BaIrGa6 (P4/mmm)

The starting structure is a calculated one from the Alexandria database (agm002275323).

The geometry is from r2SCAN (VASP, 520 eV cutoff) under symmetry constraints. Values from PBEsol (VASP), the machine-learned potential SevenNet-0 and SG4 (VASP) follow a separate relaxation.

Computing times, on virtual CPUs of a shared Intel Xeon server
Method | k-points | One run
r2SCAN (VASP) | 8×8×5 | not given
r2SCAN (GPAW) | 8×8×5 | 2.9 min on 6 CPUs
PBEsol (VASP) | 8×8×5 | not given
SG4 (VASP) | 8×8×5 | not given
MS2 (GPAW) | 8×8×5 | 5.3 min on 2 CPUs
HSE06 (VASP) | 8×8×4 | not given
SevenNet-0 | n/a | under 1 s on 1 CPU
One run is the wall time to compute the 8-atom cell from scratch, at fixed geometry with those k-points, plus any analysis of its bands, orbitals and charges, which differs between methods. HSE06 (VASP) takes its exact exchange from every second k-point along each axis.

SG4 is a GGA for solids, built on the semiclassical atom's expansion to fourth order. The density of states is a broadened average over interpolated bands, and can be 20% or more from the value at the Fermi level itself.

Tetragonal, P4/mmm (No. 123), with a = 4.403 Å, c = 8.272 Å
Ga 2h (1/2, 1/2, 0.155), 4i (0, 1/2, 0.339)
Ba 1a (0, 0, 0)
Ir 1b (0, 0, 1/2)

Property | r2SCAN | PBEsol | SevenNet-0 | SG4
Formation energy (eV/atom) | −0.486 | −0.451 | −0.436 | n/a
Volume per atom (Å³) | 20.04 | 19.62 | 20.69 | 19.56
Bulk modulus (GPa) | n/a | n/a | 66 | n/a
Density of states at E_F (states/eV per atom) | 0.35 | 0.37 | n/a | 0.37

It has no band gap in r2SCAN, and the states at the Fermi level are mainly Ga p and Ir d. It has none in HSE06 either.

At 0 K, SevenNet-0 finds no imaginary vibration in a supercell of 32 atoms.